Orthorhombic Sr6CGeO2 from first principles

This crystal was built from Sr6SiGeO2 (Imm2; itself made from Ca3GeO by substitution) by replacing Si by C.

Method
PBEsol: plane-wave DFT (VASP), gave the structure
HSE06@PBE: hybrid DFT (GPAW), at the PBEsol geometry
MACE-MPA-0: machine-learned potential, relaxed for itself
TPSS: meta-GGA DFT (VASP), at the PBEsol geometry

Computing times, on virtual CPUs of a shared server
Method | k-points | One run
PBEsol (VASP) | 5×5×5 | not given
TPSS (VASP) | 5×5×5 | not given
HSE06@PBE (GPAW) | 3×3×3 | 3.5 min on 4 CPUs
MACE-MPA-0 | n/a | under 1 s on 1 CPU
One run is the wall time to compute the 10-atom cell from scratch, at fixed geometry with those k-points, plus any analysis of its bands, orbitals and charges, which differs between methods.

The formation energy's elemental references include diamond-cubic C. In PBEsol, the valence edge lies off the points of symmetry and was only roughly located, which at times puts the hole mass 10% or more off.

Properties
Property | Method and value
Band gap (eV) | PBEsol gives 0.67, HSE06@PBE gives 1.21, TPSS gives 0.77
Formation energy (eV/atom) | PBEsol gives −1.106, MACE-MPA-0 gives −1.086
Volume per atom (Å³) | PBEsol gives 23.54, MACE-MPA-0 gives 24.89
Harmonic-mean electron mass (m_e) | PBEsol gives 0.227
Harmonic-mean hole mass (m_e) | PBEsol gives 0.52

In PBEsol the gap is indirect; the valence edge is mainly Ge p and C p. Local-orbital BLYP+D3(BJ) in the program SIESTA disagrees on the formation energy, giving −1.509 eV/atom.

Stability
At 0 K, MACE-MPA-0 finds it unstable, with imaginary vibration at the zone centre (down to 35i cm⁻¹).

Structure
{"space_group": "Imm2 (No. 44)", "abc_angstrom": [7.007, 9.903, 6.786], "angles": [90, 90, 90], "sites": [["O", "4d", 0, 0.2506, 0.4996], ["C", "2a", 0, 0, 0.0471], ["Ge", "2b", 0.5, 0, 0.4844], ["Sr", "8e", 0.2284, 0.1902, 0.2257], ["Sr", "2a", 0, 0, 0.6472], ["Sr", "2b", 0, 0.5, 0.4192]]}